Monoclinic Ba4V2O7 from first principles

The starting structure is that of Sr4Cu2O7 (P21/c), with Cu replaced by V, and Sr replaced by Ba.

Method
VASP relaxed the atoms and the lattice in PBE+U, with PBE PAW potentials (O, V_pv, Ba_sv_GW), a 520 eV cutoff, Gaussian smearing of 0.05 eV, U = 3.25 eV on V d and 4×4×2 k-points along the computed cell's own vectors. r2SCAN was run once at that geometry, with no U, from the same starting spins. The spins are collinear and spin–orbit coupling is left out, so no moment has an orbital part. An atom's moment is the part within a sphere round it, so the atoms' moments needn't add up to the cell's. In a test, such moments on V to Ni lay typically 0.2 to 0.4 μB from measured ordered moments. In a test, a search of spin orders like the one below ended with antiparallel spins for three in four known antiferromagnets, and with parallel ones for seven in eight ferromagnets.

Computing times, on virtual CPUs of a shared server
Method | k-points | Work | Runs | Total CPU time
PBE+U (VASP) | 4×4×2 | 1 cell of 26 atoms, relaxed | 11 | 35 h
r2SCAN (VASP) | 4×4×2 | 1 cell of 26 atoms, fixed geometry | 1 | 2.1 h
A total includes any relaxation, mostly from another method's geometry, and further runs for band edges, spin states, other properties or references, whose cells and meshes can differ.

The PBE+U formation energy is against the pure elements, each relaxed by the same method but with no U on V. It includes the fitted corrections of Wang et al. (2021) that the Materials Project uses: −0.687 eV for each O and −1.700 eV for each V. In a test on known compounds, such values lay typically 0.05 eV per atom from measured enthalpies, and over 0.18 in one case of ten. It doesn't show whether the crystal is stable against other compounds.

Structure
The crystal is monoclinic (P21/c). Its 26-atom cell in fractional coordinates:
a, b, c = 7.101, 5.93, 11.785 Å; α, β, γ = 90°, 114.74°, 90°
O 0.7048 0.6963 0.3227
O 0.2985 0.7099 0.4704
O 0.0043 0.4881 0.2549
O 0 0 0.5
O 0 0.5 0
O 0.9957 0.9881 0.2451
O 0.7015 0.2901 0.5296
O 0.9957 0.5119 0.7451
O 0.2952 0.1963 0.1773
O 0.2985 0.7901 0.9704
O 0.7048 0.8037 0.8227
O 0.7015 0.2099 0.0296
O 0.2952 0.3037 0.6773
O 0.0043 0.0119 0.7549
V 0.0008 0.7725 0.3663
V 0.9992 0.2275 0.6337
V 0.0008 0.7275 0.8663
V 0.9992 0.2725 0.1337
Ba 0.7077 0.7493 0.551
Ba 0.2922 0.7404 0.1978
Ba 0.7077 0.7507 0.051
Ba 0.7078 0.2404 0.3022
Ba 0.2923 0.2507 0.449
Ba 0.2922 0.7596 0.6978
Ba 0.7078 0.2596 0.8022
Ba 0.2923 0.2493 0.949

Spin moments in μB, in the same order of atoms:
PBE+U: −0.02 −0.02 0.02 0.00 0.00 −0.02 0.02 −0.02 0.02 −0.02 −0.02 0.02 0.02 0.02 1.84 −1.84 1.84 −1.84 0.00 0.00 0.00 0.00 0.00 0.00 0.00 0.00
r2SCAN: −0.02 −0.02 0.02 0.00 0.00 −0.02 0.02 −0.02 0.02 −0.02 −0.02 0.02 0.02 0.02 1.73 −1.73 1.73 −1.73 0.00 0.00 0.00 0.00 0.00 0.00 0.00 0.00

Results
Property | Method and value
Net spin moment of the 26-atom cell | PBE+U gives 0.00 μB, r2SCAN gives 0.00 μB
Formation energy | PBE+U gives −2.821 eV/atom
Volume | PBE+U gives 17.33 Å³ per atom

In PBE+U the state given has antiparallel spins that cancel, and a gap at the computed k-points. Its spins started with sizes of 3 μB on V. The crystal was first relaxed from a start with parallel spins, and two other patterns of signs were then tried at that geometry. The lower lay 22 meV per atom of V below the first state, so it was relaxed in its turn and is the one given. The first had parallel spins, with a net moment of 8.00 μB for this cell. An order that wasn't tried may lie lower. The relaxation kept the symmetry of the atoms and their starting spins. Any distortions of under 0.02 Å were then averaged out.